Computed properties of Cr5Al (Cmmm)

The starting structure is a calculated one from the Alexandria database (agm001194353).

Structure relaxed by PBEsol in our DFT code. Relaxed separately: the machine-learned potential SevenNet-l3i5.

Computing times, on virtual CPUs of a shared AMD EPYC server
Method | k-points | One run
PBEsol (our DFT code) | 9×9×12 | 94 s on 1 CPU
r2SCAN (VASP) | 9×9×12 | not given
SevenNet-l3i5 | n/a | under 1 s on 1 CPU
PBEsol+DMFT (w2dynamics) | 12×10×10 | not given
One run is the wall time to compute the 6-atom cell from scratch, at fixed geometry with those k-points, plus any analysis of its bands, orbitals and charges, which differs between methods. DMFT's k-points and times are for primitive cells, which can have fewer atoms, and one run covers its bands and all the iterations of its loop.

Bulk Cr5Al was computed with parallel spins. At its relaxed geometry under PBEsol, one antiparallel start ends about 35 meV per magnetic atom higher, and no other order was tried.

The crystal is orthorhombic (Cmmm). Its primitive cell in extended XYZ format, in Å:
6
Lattice="2.0379 -6.0537 0 2.0379 6.0537 0 0 0 2.891" pbc="T T T"
Al 2.038 0 1.446
Cr 0 0 0
Cr 2.038 -2.109 0
Cr 2.038 2.109 0
Cr 2.038 -4.067 1.446
Cr 2.038 4.067 1.446

At 0 K, PBEsol finds no imaginary vibration at the zone centre. In PBEsol it is unstable against its elements.

Formation energy (eV/atom): SevenNet-l3i5 gives −0.010
Volume per atom (Å³): SevenNet-l3i5 gives 12.19
Bulk modulus (GPa): SevenNet-l3i5 gives 191

The hybrid HSE06 in our DFT code has no result, as its electronic state failed the program's own checks. The hybrid HSE03 in our DFT code has no result, as its electronic state failed the program's own checks. Dynamical mean-field theory (PBEsol+DMFT in w2dynamics; U = 4.5 eV and J = 0.7 eV on Cr d) describes the paramagnet at 600 K. Such results depend on U and J. The paramagnet is a Fermi liquid. It has a mass enhancement of 1.6 and unscreened d moments of up to 0.7 μB.